Relaxed structures: Hf3MnIr2

One point defect at a time was put into Hf3MnIr2: Mn vacancy; Ir-on-Mn antisite; B interstitial. The perfect cell has 24 atoms. Its lattice was held, and the atoms relaxed.

Hf3MnIr2 (P4/mmm), relaxed in PBEsol:
{"group": "P4/mmm", "cell": {"a": 3.235, "c": 9.419}, "sites": [["Hf", "1a", 0, 0, 0], ["Hf", "2g", 0, 0, 0.3416], ["Ir", "2h", 0.5, 0.5, 0.1668], ["Mn", "1d", 0.5, 0.5, 0.5]]}

A neutral Mn vacancy in Hf3MnIr2 (P4/mmm), 24-atom cell, relaxed in r2SCAN:
{"group": "I4/mmm", "cell": {"a": 6.511, "c": 18.988}, "sites": [["Hf", "8f", 0.25, 0.25, 0.25], ["Hf", "16m", 0.2477, 0.2477, 0.4218], ["Ir", "4e", 0, 0, 0.1632], ["Ir", "4e", 0, 0, 0.3311], ["Ir", "8g", 0, 0.5, 0.1676], ["Mn", "2a", 0, 0, 0], ["Mn", "4c", 0, 0.5, 0]]}

A neutral Mn vacancy in Hf3MnIr2 (P4/mmm), 24-atom cell, relaxed in PBEsol:
{"group": "I4/mmm", "cell": {"a": 6.47, "c": 18.839}, "sites": [["Hf", "8f", 0.25, 0.25, 0.25], ["Hf", "16m", 0.2477, 0.2477, 0.4217], ["Ir", "4e", 0, 0, 0.1629], ["Ir", "4e", 0, 0, 0.3315], ["Ir", "8g", 0, 0.5, 0.1672], ["Mn", "2a", 0, 0, 0], ["Mn", "4c", 0, 0.5, 0]]}

A neutral Ir-on-Mn antisite in Hf3MnIr2 (P4/mmm), 24-atom cell, relaxed in r2SCAN:
{"group": "I4/mmm", "cell": {"a": 6.511, "c": 18.988}, "sites": [["Hf", "8f", 0.25, 0.25, 0.25], ["Hf", "16m", 0.2465, 0.2465, 0.0808], ["Ir", "2b", 0, 0, 0.5], ["Ir", "4e", 0, 0, 0.1664], ["Ir", "4e", 0, 0, 0.3327], ["Ir", "8g", 0, 0.5, 0.1666], ["Mn", "2a", 0, 0, 0], ["Mn", "4c", 0, 0.5, 0]]}

A neutral Ir-on-Mn antisite in Hf3MnIr2 (P4/mmm), 24-atom cell, relaxed in PBEsol:
{"group": "I4/mmm", "cell": {"a": 6.47, "c": 18.839}, "sites": [["Hf", "8f", 0.25, 0.25, 0.25], ["Hf", "16m", 0.2465, 0.2465, 0.0806], ["Ir", "2b", 0, 0, 0.5], ["Ir", "4e", 0, 0, 0.1666], ["Ir", "4e", 0, 0, 0.3336], ["Ir", "8g", 0, 0.5, 0.1663], ["Mn", "2a", 0, 0, 0], ["Mn", "4c", 0, 0.5, 0]]}

A neutral B interstitial in Hf3MnIr2 (P4/mmm), 24-atom cell, relaxed in r2SCAN:
{"group": "Immm", "cell": {"a": 6.511, "b": 6.511, "c": 18.988}, "sites": [["B", "2a", 0, 0, 0], ["Hf", "8m", 0.2445, 0.5, 0.419], ["Hf", "8m", 0.2451, 0, 0.4195], ["Hf", "8m", 0.2484, 0, 0.2494], ["Ir", "8l", 0, 0.2513, 0.3316], ["Ir", "8l", 0, 0.2554, 0.1673], ["Mn", "4g", 0, 0.2827, 0], ["Mn", "4h", 0, 0.248, 0.5]]}

A neutral B interstitial in Hf3MnIr2 (P4/mmm), 24-atom cell, relaxed in PBEsol:
{"group": "Immm", "cell": {"a": 6.47, "b": 6.47, "c": 18.839}, "sites": [["B", "2a", 0, 0, 0], ["Hf", "8m", 0.2441, 0.5, 0.4189], ["Hf", "8m", 0.2449, 0, 0.4194], ["Hf", "8m", 0.2485, 0, 0.2493], ["Ir", "8l", 0, 0.2506, 0.3317], ["Ir", "8l", 0, 0.2554, 0.1668], ["Mn", "4g", 0, 0.2849, 0], ["Mn", "4h", 0, 0.2476, 0.5]]}
